Relaxed structures: Ru2PtNiGe4

Biaxial strain was applied to Ru2PtNiGe4 in the (001) plane. Positive strain is tensile. Indices refer to the conventional cell of the ordered crystal (Pm). The atoms and the rest of the lattice relaxed, so that the only stress is the imposed one.

Ru2PtNiGe4 (Pm), relaxed in PBE (GPAW):
{"group": "Pm", "cell": {"a": 5.702, "b": 3.259, "c": 6.512, "beta": 90.29}, "sites": [["Ge", "1a", 0.2008, 0, 0.5686], ["Ge", "1a", 0.6867, 0, 0.9274], ["Ge", "1b", 0.3137, 0.5, 0.0562], ["Ge", "1b", 0.8026, 0.5, 0.4476], ["Ni", "1b", 0.4971, 0.5, 0.7018], ["Pt", "1a", 0.9998, 0, 0.2009], ["Ru", "1a", 0.5019, 0, 0.3003], ["Ru", "1b", 0.9975, 0.5, 0.7973]]}

Ru2PtNiGe4 (Pm), -0.8% biaxial strain in the (001) plane, relaxed in PBE (GPAW):
{"group": "Pm", "cell": {"a": 5.657, "b": 3.232, "c": 6.565, "beta": 90.32}, "sites": [["Ge", "1a", 0.2011, 0, 0.5672], ["Ge", "1a", 0.6872, 0, 0.9286], ["Ge", "1b", 0.3136, 0.5, 0.0552], ["Ge", "1b", 0.8019, 0.5, 0.4489], ["Ni", "1b", 0.4975, 0.5, 0.7031], ["Pt", "1a", 0.9993, 0, 0.2014], ["Ru", "1a", 0.5013, 0, 0.2996], ["Ru", "1b", 0.998, 0.5, 0.7962]]}

Ru2PtNiGe4 (Pm), +0.8% biaxial strain in the (001) plane, relaxed in PBE (GPAW):
{"group": "Pm", "cell": {"a": 5.748, "b": 3.285, "c": 6.462, "beta": 90.26}, "sites": [["Ge", "1a", 0.2006, 0, 0.5699], ["Ge", "1a", 0.6863, 0, 0.9262], ["Ge", "1b", 0.3137, 0.5, 0.0572], ["Ge", "1b", 0.803, 0.5, 0.4464], ["Ni", "1b", 0.4968, 0.5, 0.7006], ["Pt", "1a", 0.0002, 0, 0.2004], ["Ru", "1a", 0.5024, 0, 0.301], ["Ru", "1b", 0.997, 0.5, 0.7983]]}

Ru2PtNiGe4 (Pm), +1.6% biaxial strain in the (001) plane, relaxed in PBE (GPAW):
{"group": "Pm", "cell": {"a": 5.794, "b": 3.311, "c": 6.412, "beta": 90.24}, "sites": [["Ge", "1a", 0.2005, 0, 0.5712], ["Ge", "1a", 0.6859, 0, 0.925], ["Ge", "1b", 0.3136, 0.5, 0.0581], ["Ge", "1b", 0.8034, 0.5, 0.4451], ["Ni", "1b", 0.4967, 0.5, 0.6995], ["Pt", "1a", 0.0005, 0, 0.2], ["Ru", "1a", 0.5028, 0, 0.3017], ["Ru", "1b", 0.9966, 0.5, 0.7993]]}

Ru2PtNiGe4 (Pm), +1.6% biaxial strain in the (001) plane, other dimensions held, relaxed in PBE (GPAW):
{"group": "Pm", "cell": {"a": 5.794, "b": 3.311, "c": 6.513, "beta": 90.3}, "sites": [["Ge", "1a", 0.2014, 0, 0.5699], ["Ge", "1a", 0.6879, 0, 0.9264], ["Ge", "1b", 0.3121, 0.5, 0.0579], ["Ge", "1b", 0.802, 0.5, 0.4457], ["Ni", "1b", 0.4981, 0.5, 0.7016], ["Pt", "1a", 0.9992, 0, 0.201], ["Ru", "1a", 0.5014, 0, 0.3003], ["Ru", "1b", 0.9979, 0.5, 0.7973]]}
